Y3NpH8 (Pm-3m)

Y3NpH8 was modelled from NpH2 (Fm-3m) by replacing 75% of the Np by Y in an ordered pattern.

How was it computed?
Our DFT code relaxed the cell in PBEsol, with our DFT code's soft PAW datasets, plane waves to 420 eV, Gaussian smearing of 0.1 eV. A copy was also relaxed with the hybrid HSE06 (our DFT code).

Computing times, on virtual CPUs of a shared AMD EPYC server
Method | k-points | One run
PBEsol (our DFT code) | 6×6×6 | 28 s on 1 CPU
r2SCAN+SOC (VASP) | 6×6×6 | not given
r2SCAN (our DFT code) | 6×6×6 | 34 s on 1 CPU
HSE06 (our DFT code) | 6×6×6 | 1.7 min on 6 CPUs
One run is the wall time to compute the 12-atom cell from scratch, at fixed geometry with those k-points, plus any analysis of its bands, orbitals and charges, which differs between methods.

In compounds of U, Np and Pu the orbital moment opposes the spin and is usually the larger, so a spin moment doesn't compare with a measured moment. Several 5f metals to which DFT gives moments, such as δ-Pu and UAl2, really have no magnetic order. Spin-orbit coupling is strong in a 5f shell, and a method leaves it out unless its name or settings say otherwise. PBEsol: Without a Hubbard U, the 5f levels lie too near the Fermi level, and PBEsol's volumes for magnetic 5f compounds are typically 4 to 5% below the measured ones. HSE06: A partly filled 5f shell can settle in one of several states, which need not be the lowest, nor the same in every cell. HSE06 tends to make a metal's bands too wide and its moments too large, so a GGA is often nearer to measurement. Bulk Y3NpH8 was computed with parallel spins. At its relaxed geometry under PBEsol, the lower of two antiparallel starts ends about 40 meV per magnetic atom lower, so the moment, gap and stability given are not the ground state's. A review of the runs doubts the volume per atom, spin moment per atom and formation energy from r2SCAN (our DFT code) and HSE06 (our DFT code), as the run may have ended in a false, metastable or unconverged electronic or spin state.

Where are the atoms?
The crystal is cubic (Pm-3m). Its primitive cell in POSCAR format:
Y3NpH8
1.0
3.6488 3.6488 0
3.6488 -3.6488 0
0 0 -5.1602
H Y Np
8 3 1
Direct
0.7506 0.7494 0.7506
0.7506 0.2506 0.2494
0.2494 0.7494 0.2494
0.2494 0.2506 0.7506
0.2494 0.2506 0.2494
0.2494 0.7494 0.7506
0.7506 0.2506 0.7506
0.7506 0.7494 0.2494
0 0 0
0 0.5 0.5
0.5 0.5 0
0.5 0 0.5

What does the calculation predict?
Method | Formation energy (eV/atom) | Spin moment per atom (μB) | Volume per atom (Å³) | Bulk modulus (GPa)
PBEsol | −0.596 | 0.33 | 11.45 | 87
HSE06 | n/a | 0.30 | 11.64 | n/a

It has no band gap in PBEsol, and the states at the Fermi level are mainly Np f and Y d. It has none in HSE06 either.

What is known of its stability?
At 0 K, PBEsol finds no imaginary vibration at the zone centre.